Relaxed structures: Pt6InSb

One point defect at a time was put into Pt6InSb: In vacancy; Sb vacancy. The perfect cell has 32 atoms. Its lattice was held, and the atoms relaxed.

A neutral In vacancy in Pt6InSb (P4/mmm), 32-atom cell, relaxed in PBE (VASP):
{"group": "I4/mmm", "cell": {"a": 8.124, "c": 16.259}, "sites": [["In", "2b", 0, 0, 0.5], ["In", "4c", 0, 0.5, 0], ["Pt", "8f", 0.25, 0.25, 0.25], ["Pt", "8h", 0.2481, 0.2481, 0], ["Pt", "16n", 0, 0.2422, 0.1196], ["Pt", "16n", 0, 0.2532, 0.3742], ["Sb", "4d", 0, 0.5, 0.25], ["Sb", "4e", 0, 0, 0.2459]]}

A neutral Sb vacancy in Pt6InSb (P4/mmm), 32-atom cell, relaxed in PBE (VASP):
{"group": "I4/mmm", "cell": {"a": 8.124, "c": 16.259}, "sites": [["In", "4d", 0, 0.5, 0.25], ["In", "4e", 0, 0, 0.2495], ["Pt", "8f", 0.25, 0.25, 0.25], ["Pt", "8h", 0.2417, 0.2417, 0], ["Pt", "16n", 0, 0.244, 0.1224], ["Pt", "16n", 0, 0.2514, 0.3759], ["Sb", "2b", 0, 0, 0.5], ["Sb", "4c", 0, 0.5, 0]]}
